Crystal record: MgNi2Al2O7 (C2/c)

The starting structure is that of CaAl4O7 (C2/c), with the Al on one of its sites replaced by Ni, and Ca replaced by Mg.

Method
VASP relaxed the atoms and the lattice in PBE+U, with PBE PAW potentials (O, Mg, Al, Ni_pv), a 520 eV cutoff, Gaussian smearing of 0.05 eV, U = 6.2 eV on Ni d and 3×3×4 k-points along the computed cell's own vectors. r2SCAN was run once at that geometry, with no U, from the same starting spins. The spins are collinear and spin–orbit coupling is left out, so no moment has an orbital part. An atom's moment is the part within a sphere round it, so the atoms' moments needn't add up to the cell's. In a test, such moments on V to Ni lay typically 0.2 to 0.4 μB from measured ordered moments. In a test, a search of spin orders like the one below ended with antiparallel spins for three in four known antiferromagnets, and with parallel ones for seven in eight ferromagnets.

Computing times, on virtual CPUs of a shared Intel Xeon server
Method | k-points | Work | Runs | Total CPU time
PBE+U (VASP) | 3×3×4 | 1 cell of 24 atoms, relaxed | 14 | 5.9 h
r2SCAN (VASP) | 3×3×4 | 1 cell of 24 atoms, fixed geometry | 1 | 60 min
A total includes any relaxation, mostly from another method's geometry, and further runs for band edges, spin states, other properties or references, whose cells and meshes can differ.

The PBE+U formation energy is against the pure elements, each relaxed by the same method but with no U on Ni. It includes the fitted corrections of Wang et al. (2021) that the Materials Project uses: −0.687 eV for each O and −2.541 eV for each Ni. In a test on known compounds, such values lay typically 0.05 eV per atom from measured enthalpies, and over 0.18 in one case of ten. It doesn't show whether the crystal is stable against other compounds.

Structure
The crystal is monoclinic (C2/c). Its 24-atom cell in fractional coordinates:
a, b, c = 7.686, 7.686, 5.42 Å; α, β, γ = 102.64°, 102.64°, 69.65°
O 0.6371 0.7509 0.0493
O 0.2491 0.3629 0.4507
O 0.3629 0.2491 0.9507
O 0.7509 0.6371 0.5493
O 0.3518 0.8529 0.6164
O 0.1471 0.6482 0.8836
O 0.6482 0.1471 0.3836
O 0.8529 0.3518 0.1164
O 0.1911 0.0238 0.1268
O 0.9762 0.8089 0.3732
O 0.4597 0.5403 0.25
O 0.5403 0.4597 0.75
O 0.0238 0.1911 0.6268
O 0.8089 0.9762 0.8732
Mg 0.7822 0.2178 0.75
Mg 0.2178 0.7822 0.25
Al 0.5603 0.6794 0.716
Al 0.3206 0.4397 0.784
Al 0.4397 0.3206 0.284
Al 0.6794 0.5603 0.216
Ni 0.2384 0.0644 0.8277
Ni 0.9356 0.7616 0.6723
Ni 0.7616 0.9356 0.1723
Ni 0.0644 0.2384 0.3277

Spin moments in μB, in the same order of atoms:
PBE+U: 0.10 −0.10 0.10 −0.10 0.17 −0.17 0.17 −0.17 −0.02 0.02 0.00 0.00 0.02 −0.02 0.00 0.00 0.00 0.00 0.00 0.00 2.08 −2.08 2.08 −2.08
r2SCAN: 0.12 −0.12 0.12 −0.12 0.20 −0.20 0.20 −0.20 −0.03 0.03 0.00 0.00 0.03 −0.03 0.00 0.00 0.00 0.00 0.00 0.00 1.89 −1.89 1.89 −1.89

Results
Net spin moment of the 24-atom cell: PBE+U gives 0.00 μB, r2SCAN gives 0.00 μB
Formation energy: PBE+U gives −2.234 eV/atom
Volume: PBE+U gives 12.06 Å³ per atom

In PBE+U the state given has antiparallel spins that cancel, and a gap at the computed k-points. Its spins started with sizes of 1 μB on Ni. The crystal was first relaxed from a start with parallel spins, and two other patterns of signs were then tried at that geometry. The lower lay 56 meV per atom of Ni below the first state, so it was relaxed in its turn and is the one given. The first had parallel spins, with a net moment of 12.00 μB for this cell. An order that wasn't tried may lie lower. The relaxation kept the symmetry of the atoms and their starting spins. Any distortions of under 0.02 Å were then averaged out.